Crystal record: Y8Si3Ge5O28 (P1)

This crystal was built from Y2Ge2O7 (P43212) by replacing 37.5% of the Ge by Si in an ordered pattern. The last HSE06 run on this cell left a force of 0.12 eV/Å, so it isn't at rest in the electronic state that this run found.

We optimised the atoms and lattice with plane-wave HSE06 in our DFT code. For comparison we relaxed it with the machine-learned potential SevenNet-0+D3(BJ).

Computing times, on virtual CPUs of a shared AMD EPYC server
Method | k-points | One run
HSE06 (our DFT code) | 2×2×1 | 71 s on 2 CPUs
r2SCAN (our DFT code) | 3×3×2 | 3.5 min on 2 CPUs
LAK (VASP) | 3×3×2 | not given
SevenNet-0+D3(BJ) | n/a | under 1 s on 1 CPU
One run is the wall time to compute the 44-atom cell from scratch, at fixed geometry with those k-points, plus any analysis of its bands, orbitals and charges, which differs between methods. Semilocal runs correct the energies, forces and stresses of HSE06 (our DFT code) for a coarse k-mesh, and a single run's time leaves them out.

The HSE06 k-mesh is coarse, which can put its gap about 0.1 eV off.

The crystal is triclinic (P1). Its primitive cell in POSCAR format:
Y8Si3Ge5O28
1.0
6.7322 0.0053 -0.0012
0.0053 6.7618 0.0064
-0.0022 0.0116 12.2961
O Ge Si Y
28 5 3 8
Direct
0.1371 0.6797 0.0459
0.8612 0.3041 0.5513
0.6947 0.1449 0.9559
0.1933 0.3574 0.301
0.8069 0.6369 0.8004
0.3569 0.193 0.7047
0.6403 0.8132 0.2046
0.3072 0.8577 0.458
0.3413 0.0573 0.0714
0.6631 0.9555 0.5748
0.0725 0.3333 0.9263
0.5443 0.1638 0.3255
0.457 0.8372 0.824
0.1651 0.5692 0.6777
0.8357 0.4369 0.1801
0.9276 0.6626 0.4312
0.1971 0.7995 0.252
0.6822 0.6939 0.9951
0.3164 0.3078 0.4947
0.8057 0.1799 0.7458
0.9132 0.0306 0.3708
0.4673 0.4196 0.1213
0.5327 0.5858 0.6185
0.4428 0.4773 0.8703
0.5588 0.5233 0.3703
0.087 0.9642 0.8723
0.0226 0.9389 0.621
0.9708 0.0749 0.1242
0.1548 0.8961 0.1206
0.9075 0.1484 0.8769
0.3503 0.4057 0.6261
0.6503 0.5991 0.1278
0.0923 0.8473 0.3809
0.8433 0.0995 0.6208
0.3989 0.3443 0.3701
0.6019 0.6569 0.87
0.1316 0.6427 0.8654
0.8698 0.3521 0.3694
0.6482 0.1247 0.1372
0.1467 0.3707 0.119
0.8532 0.6297 0.6187
0.3866 0.152 0.885
0.6138 0.8483 0.386
0.35 0.8841 0.6371

Property | Method and value
Band gap (eV) | HSE06 gives 6.14
Formation energy (eV/atom) | HSE06 gives −2.971, SevenNet-0+D3(BJ) gives −2.944
Volume per atom (Å³) | HSE06 gives 12.72, SevenNet-0+D3(BJ) gives 12.90
Bulk modulus (GPa) | HSE06 gives 149, SevenNet-0+D3(BJ) gives 140

In HSE06 the gap is indirect. PBEsol in our DFT code disagrees on the band gap, giving 4.20 eV. LDA in the program VASP disagrees on the band gap, giving 4.23 eV.

At 0 K, PBEsol in our DFT code finds no imaginary vibration at the zone centre.